Relaxed structures: Ba2GaAl4Si3

One point defect at a time was put into Ba2GaAl4Si3: Al vacancy (site 3 of 3); Ga-on-Si antisite (4-fold site); Ba-on-Ga antisite. The perfect cell has 40 atoms. Its lattice was held, and the atoms relaxed.

Ba2GaAl4Si3 (P-4m2), relaxed in r2SCAN:
{"group": "P-4m2", "cell": {"a": 4.665, "c": 10.176}, "sites": [["Al", "1c", 0.5, 0.5, 0.5], ["Al", "1d", 0, 0, 0.5], ["Al", "2g", 0, 0.5, 0.8793], ["Ba", "2g", 0, 0.5, 0.2431], ["Ga", "1a", 0, 0, 0], ["Si", "1b", 0.5, 0.5, 0], ["Si", "2g", 0, 0.5, 0.6202]]}

Ba2GaAl4Si3 (P-4m2), relaxed in PBEsol:
{"group": "P-4m2", "cell": {"a": 4.62, "c": 10.063}, "sites": [["Al", "1c", 0.5, 0.5, 0.5], ["Al", "1d", 0, 0, 0.5], ["Al", "2g", 0, 0.5, 0.8783], ["Ba", "2g", 0, 0.5, 0.2436], ["Ga", "1a", 0, 0, 0], ["Si", "1b", 0.5, 0.5, 0], ["Si", "2g", 0, 0.5, 0.6211]]}

A neutral Al vacancy (site 3 of 3) in Ba2GaAl4Si3 (P-4m2), 40-atom cell, relaxed in r2SCAN:
39
Lattice="0 9.3294 0 -9.3294 0 0 4.6647 4.6647 10.1757" pbc="T T T"
Si -6.934 2.332 0.047
Si -2.395 2.332 0.047
Ga 0 4.714 0.02
Si -7.096 6.997 0.04
Si -2.233 6.997 0.04
Ga 0 9.28 0.02
Al -6.981 4.681 1.235
Al -2.348 4.681 1.235
Al -6.981 9.313 1.235
Al -2.348 9.313 1.235
Ba -4.665 6.997 2.365
Ba -4.665 2.332 2.547
Ba 0 2.332 2.475
Ba 0 6.997 2.549
Si -6.976 4.683 3.845
Si -2.353 4.683 3.845
Si -6.976 9.311 3.845
Si -2.353 9.311 3.845
Al -2.297 2.332 5.044
Al 2.297 2.332 5.044
Al 0 4.631 5.046
Al 0 9.363 5.046
Al -4.665 4.702 5.101
Al -6.958 6.997 5.097
Al -2.372 6.997 5.097
Al -4.665 9.293 5.101
Si 0 11.662 6.23
Si 0 6.997 6.279
Si -4.665 11.662 6.283
Si -4.665 6.997 6.374
Ba -2.283 4.605 7.722
Ba 2.283 4.605 7.722
Ba -2.283 9.389 7.722
Ba 2.283 9.389 7.722
Al 0 6.997 8.914
Al -4.665 11.662 8.918
Al -4.665 6.997 8.994
Ga 0 4.659 10.148
Ga 0 9.335 10.148

A neutral Al vacancy (site 3 of 3) in Ba2GaAl4Si3 (P-4m2), 40-atom cell, relaxed in PBEsol:
39
Lattice="0 9.2402 0 -9.2402 0 0 4.6201 4.6201 10.0628" pbc="T T T"
Si -6.901 2.31 0.041
Si -2.339 2.31 0.041
Ga 0 4.646 0.022
Ga 0 9.214 0.022
Al -6.899 4.642 1.227
Al -2.341 4.642 1.227
Al -6.899 9.219 1.227
Al -2.341 9.219 1.227
Ba -4.62 2.31 2.459
Ba 0 2.31 2.472
Ba -4.62 6.93 2.484
Ba 0 6.93 2.46
Si -6.918 4.631 3.802
Si -2.322 4.631 3.802
Si -6.918 9.229 3.802
Si -2.322 9.229 3.802
Al -2.277 2.31 5.005
Al 2.277 2.31 5.005
Al -4.62 4.615 5.044
Al 0 4.591 5.011
Al -2.304 6.93 5.044
Al 2.304 6.93 5.044
Al -4.62 9.245 5.044
Al 0 9.269 5.011
Si -4.62 11.55 6.247
Si 0 11.55 6.242
Si -4.62 6.93 6.278
Si 0 6.93 6.255
Ba -2.29 4.583 7.613
Ba 2.29 4.583 7.613
Ba -2.29 9.277 7.613
Ba 2.29 9.277 7.613
Al -4.62 6.93 8.864
Al 0 6.93 8.866
Al -4.62 11.55 8.851
Ga 0 9.449 9.961
Ga 0 13.651 9.961
Si -2.242 11.55 10.058
Si 2.242 11.55 10.058

A neutral Ga-on-Si antisite (4-fold site) in Ba2GaAl4Si3 (P-4m2), 40-atom cell, relaxed in r2SCAN:
{"group": "I-4m2", "cell": {"a": 9.329, "c": 20.351}, "sites": [["Al", "2c", 0, 0.5, 0.25], ["Al", "2d", 0, 0.5, 0.75], ["Al", "4e", 0, 0, 0.2496], ["Al", "8h", 0.2494, 0.2506, 0.75], ["Al", "8i", 0, 0.2501, 0.5598], ["Al", "8i", 0, 0.2521, 0.0625], ["Ba", "8i", 0, 0.2484, 0.3778], ["Ba", "8i", 0, 0.2508, 0.8786], ["Ga", "2a", 0, 0, 0], ["Ga", "8g", 0.2492, 0.2492, 0], ["Si", "2b", 0, 0, 0.5], ["Si", "4f", 0, 0.5, 0.0011], ["Si", "8i", 0, 0.2501, 0.6898], ["Si", "8i", 0, 0.2507, 0.1904]]}

A neutral Ga-on-Si antisite (4-fold site) in Ba2GaAl4Si3 (P-4m2), 40-atom cell, relaxed in PBEsol:
{"group": "I-4m2", "cell": {"a": 9.24, "c": 20.126}, "sites": [["Al", "2c", 0, 0.5, 0.25], ["Al", "2d", 0, 0.5, 0.75], ["Al", "4e", 0, 0, 0.2497], ["Al", "8h", 0.2494, 0.2506, 0.75], ["Al", "8i", 0, 0.2502, 0.5605], ["Al", "8i", 0, 0.2521, 0.0629], ["Ba", "8i", 0, 0.2486, 0.3775], ["Ba", "8i", 0, 0.2509, 0.8781], ["Ga", "2a", 0, 0, 0], ["Ga", "8g", 0.2493, 0.2493, 0], ["Si", "2b", 0, 0, 0.5], ["Si", "4f", 0, 0.5, 0.001], ["Si", "8i", 0, 0.25, 0.6894], ["Si", "8i", 0, 0.2505, 0.1901]]}

A neutral Ba-on-Ga antisite in Ba2GaAl4Si3 (P-4m2), 40-atom cell, relaxed in r2SCAN:
{"group": "I-4m2", "cell": {"a": 9.329, "c": 20.351}, "sites": [["Al", "2c", 0, 0.5, 0.25], ["Al", "2d", 0, 0.5, 0.75], ["Al", "4e", 0, 0, 0.2489], ["Al", "8h", 0.2498, 0.2502, 0.25], ["Al", "8i", 0, 0.2501, 0.4413], ["Al", "8i", 0, 0.2788, 0.9329], ["Ba", "2a", 0, 0, 0], ["Ba", "8i", 0, 0.2389, 0.6239], ["Ba", "8i", 0, 0.2557, 0.1232], ["Ga", "2b", 0, 0, 0.5], ["Ga", "4f", 0, 0.5, 0.0012], ["Si", "8g", 0.2467, 0.2467, 0], ["Si", "8i", 0, 0.2499, 0.3102], ["Si", "8i", 0, 0.2514, 0.8085]]}

A neutral Ba-on-Ga antisite in Ba2GaAl4Si3 (P-4m2), 40-atom cell, relaxed in PBEsol:
{"group": "I-4m2", "cell": {"a": 9.24, "c": 20.126}, "sites": [["Al", "2c", 0, 0.5, 0.25], ["Al", "2d", 0, 0.5, 0.75], ["Al", "4e", 0, 0, 0.249], ["Al", "8h", 0.2494, 0.2506, 0.25], ["Al", "8i", 0, 0.2499, 0.4403], ["Al", "8i", 0, 0.2786, 0.9325], ["Ba", "2a", 0, 0, 0], ["Ba", "8i", 0, 0.24, 0.6242], ["Ba", "8i", 0, 0.2545, 0.1236], ["Ga", "2b", 0, 0, 0.5], ["Ga", "4f", 0, 0.5, 0.0025], ["Si", "8g", 0.2464, 0.2464, 0], ["Si", "8i", 0, 0.2497, 0.3108], ["Si", "8i", 0, 0.251, 0.8085]]}
